Relaxed structures: TiSiC2

In TiSiC2, one Ti atom in 9 (site 2 of 3) was replaced by Sc, Nb or Ta. All runs used one cell of 36 atoms, in which the atoms and the lattice relaxed.

TiSiC2 (P3m1), relaxed in PBE (Quantum ESPRESSO):
{"group": "P3m1", "cell": {"a": 3.206, "c": 15.964}, "sites": [["C", "1a", 0, 0, 0.3687], ["C", "1a", 0, 0, 0.8803], ["C", "1b", "1/3", "2/3", 0.0331], ["C", "1b", "1/3", "2/3", 0.7041], ["C", "1c", "2/3", "1/3", 0.213], ["C", "1c", "2/3", "1/3", 0.5481], ["Si", "1a", 0, 0, 0.9979], ["Si", "1c", "2/3", "1/3", 0.3332], ["Si", "1c", "2/3", "1/3", 0.6682], ["Ti", "1a", 0, 0, 0.4995], ["Ti", "1b", "1/3", "2/3", 0.1647], ["Ti", "1b", "1/3", "2/3", 0.8353]]}

Sc substituting for Ti (site 2 of 3) in TiSiC2 (P3m1), 1 in 9, spin-polarized, relaxed in PBE (Quantum ESPRESSO):
{"group": "P31m", "cell": {"a": 5.564, "c": 16.073}, "sites": [["C", "1a", 0, 0, 0.2958], ["C", "1a", 0, 0, 0.9746], ["C", "2b", "1/3", "2/3", 0.2966], ["C", "2b", "1/3", "2/3", 0.9697], ["C", "3c", 0, 0.3311, 0.6289], ["C", "3c", 0, 0.3351, 0.1214], ["C", "3c", 0, 0.6418, 0.7827], ["C", "3c", 0, 0.6669, 0.4512], ["Sc", "1a", 0, 0, 0.8338], ["Si", "3c", 0, 0.3348, 0.0043], ["Si", "3c", 0, 0.6639, 0.6646], ["Si", "3c", 0, 0.6669, 0.3323], ["Ti", "1a", 0, 0, 0.1656], ["Ti", "2b", "1/3", "2/3", 0.167], ["Ti", "2b", "1/3", "2/3", 0.8353], ["Ti", "3c", 0, 0.333, 0.4995]]}

Nb substituting for Ti (site 2 of 3) in TiSiC2 (P3m1), 1 in 9, spin-polarized, relaxed in PBE (Quantum ESPRESSO):
{"group": "P31m", "cell": {"a": 5.553, "c": 16.048}, "sites": [["C", "1a", 0, 0, 0.2961], ["C", "1a", 0, 0, 0.9696], ["C", "2b", "1/3", "2/3", 0.2964], ["C", "2b", "1/3", "2/3", 0.9679], ["C", "3c", 0, 0.3328, 0.6305], ["C", "3c", 0, 0.3338, 0.1207], ["C", "3c", 0, 0.6659, 0.7853], ["C", "3c", 0, 0.6669, 0.4515], ["Nb", "1a", 0, 0, 0.8355], ["Si", "3c", 0, 0.3354, 0.0034], ["Si", "3c", 0, 0.6657, 0.665], ["Si", "3c", 0, 0.6669, 0.3318], ["Ti", "1a", 0, 0, 0.1651], ["Ti", "2b", "1/3", "2/3", 0.1656], ["Ti", "2b", "1/3", "2/3", 0.8359], ["Ti", "3c", 0, 0.3337, 0.4997]]}

Ta substituting for Ti (site 2 of 3) in TiSiC2 (P3m1), 1 in 9, spin-polarized, relaxed in PBE (Quantum ESPRESSO):
{"group": "P31m", "cell": {"a": 5.555, "c": 16.043}, "sites": [["C", "1a", 0, 0, 0.2962], ["C", "1a", 0, 0, 0.9692], ["C", "2b", "1/3", "2/3", 0.2964], ["C", "2b", "1/3", "2/3", 0.9679], ["C", "3c", 0, 0.3329, 0.6306], ["C", "3c", 0, 0.3336, 0.1207], ["C", "3c", 0, 0.6661, 0.7855], ["C", "3c", 0, 0.6668, 0.4515], ["Si", "3c", 0, 0.3359, 0.0034], ["Si", "3c", 0, 0.6658, 0.665], ["Si", "3c", 0, 0.6668, 0.3318], ["Ta", "1a", 0, 0, 0.836], ["Ti", "1a", 0, 0, 0.1652], ["Ti", "2b", "1/3", "2/3", 0.1655], ["Ti", "2b", "1/3", "2/3", 0.8355], ["Ti", "3c", 0, 0.3336, 0.4997]]}
